Fe2Rh2Hg5 (Fmmm)

The starting structure is that of Rh4Pb5 (Fmmm), with the Rh on one of its sites replaced by Fe, and Pb replaced by Hg.

Method
VASP relaxed the atoms and the lattice in PBE, with PBE PAW potentials (Fe_pv, Rh_pv, Hg), a 520 eV cutoff, Gaussian smearing of 0.1 eV and 6×6×6 k-points along the computed cell's own vectors. The spins are collinear and spin–orbit coupling is left out, so no moment has an orbital part. An atom's moment is the part within a sphere round it, so the atoms' moments needn't add up to the cell's. In a test, such moments on V to Ni lay typically 0.2 to 0.4 μB from measured ordered moments. In a test, a search of spin orders like the one below ended with antiparallel spins for three in four known antiferromagnets, and with parallel ones for seven in eight ferromagnets.

Computing times, on virtual CPUs of a shared server
Method | k-points | Work | Runs | Total CPU time
PBE (VASP) | 6×6×6 | 1 cell of 18 atoms, relaxed | 5 | 7.9 h
A total includes any relaxation, mostly from another method's geometry, and further runs for band edges, spin states, other properties or references, whose cells and meshes can differ.

The PBE formation energy is against the pure elements, each relaxed by the same method, and has no fitted corrections. In a test on known compounds, such values lay typically 0.05 eV per atom from measured enthalpies, and over 0.18 in one case of ten.

Structure
The crystal is orthorhombic (Fmmm). Its 18-atom cell in fractional coordinates:
a, b, c = 5.422, 5.422, 14.279 Å; α, β, γ = 95.67°, 84.33°, 61.36°
Fe 0.5821 0.9179 0.8358
Fe 0.4179 0.0821 0.1642
Fe 0.0821 0.4179 0.8358
Fe 0.9179 0.5821 0.1642
Rh 0.0844 0.9156 0.8313
Rh 0.9156 0.0844 0.1687
Rh 0.75 0.75 0.5
Rh 0.25 0.25 0.5
Hg 0.1658 0.1658 0
Hg 0.0088 0.3411 0.3322
Hg 0.5844 0.4156 0.8312
Hg 0.8342 0.8342 0
Hg 0.4156 0.5844 0.1688
Hg 0.3411 0.0088 0.6678
Hg 0.6589 0.9912 0.3322
Hg 0.9912 0.6589 0.6678
Hg 0.7268 0.2732 0.5464
Hg 0.2732 0.7268 0.4536

Spin moments in μB, in the same order of atoms:
PBE: 2.88 2.88 2.88 2.88 0.42 0.42 0.18 0.18 −0.03 −0.01 −0.01 −0.03 −0.01 −0.01 −0.01 −0.01 0.00 0.00

Results
Property | Method and value
Net spin moment of the 18-atom cell | PBE gives 12.46 μB
Formation energy | PBE gives 0.215 eV/atom
Volume | PBE gives 20.08 Å³ per atom

In PBE the state given has parallel spins, and no gap or one of under 0.1 eV. Its spins started with sizes of 3 μB on Fe. The crystal was first relaxed from a start with parallel spins, and two other patterns of signs were then tried at that geometry. The first state is the one given. The nearest other had antiparallel spins that cancel, and lay 30 meV per atom of Fe above it. An order that wasn't tried may lie lower. The relaxation kept the symmetry of the atoms and their starting spins. Any distortions of under 0.02 Å were then averaged out.

As the formation energy is positive, the crystal is unstable against its elements in this method.